Trigonal W3ZrS3Se5 from first principles

This crystal was modelled from W3MoS3Se5 (P3m1; itself made from WSe2 by substitution) by replacing Mo by Zr.

Method
Structure relaxed by PBE+D3(BJ) in the program VASP.

Computing times, on virtual CPUs of a shared server
Method | k-points | One run
PBE+D3(BJ) (VASP) | 12×12×1 | 2.9 min on 4 CPUs
One run is the wall time to compute the 12-atom cell from scratch, at fixed geometry with those k-points, plus any analysis of its bands, orbitals and charges, which differs between methods.

The density of states is a broadened average over interpolated bands, and can be 20% or more from the value at the Fermi level itself. The formation energy's elemental references include the S8 molecule.

Structure
{"space_group": "P3m1 (No. 156)", "abc_angstrom": [3.318, 3.318, 25.009], "angles": [90, 90, 120], "sites": [["S", "1a", 0, 0, 0.8126], ["S", "1b", 0.3333, 0.6667, 0.6974], ["S", "1b", 0.3333, 0.6667, 0.0585], ["Se", "1b", 0.3333, 0.6667, 0.5601], ["Se", "1a", 0, 0, 0.9399], ["Se", "1a", 0, 0, 0.3067], ["Se", "1b", 0.3333, 0.6667, 0.186], ["Se", "1a", 0, 0, 0.4404], ["Zr", "1a", 0, 0, 0.6335], ["W", "1b", 0.3333, 0.6667, 0.8726], ["W", "1a", 0, 0, 0.1187], ["W", "1b", 0.3333, 0.6667, 0.3735]]}

Properties
Method | Formation energy (eV/atom) | Volume per atom (Å³) | Density of states within 0.4 eV of E_F (states/eV per atom)
PBE+D3(BJ) | −0.788 | 19.87 | 0.18

It has no band gap in PBE+D3(BJ), and the states at the Fermi level are mainly Zr d and W d.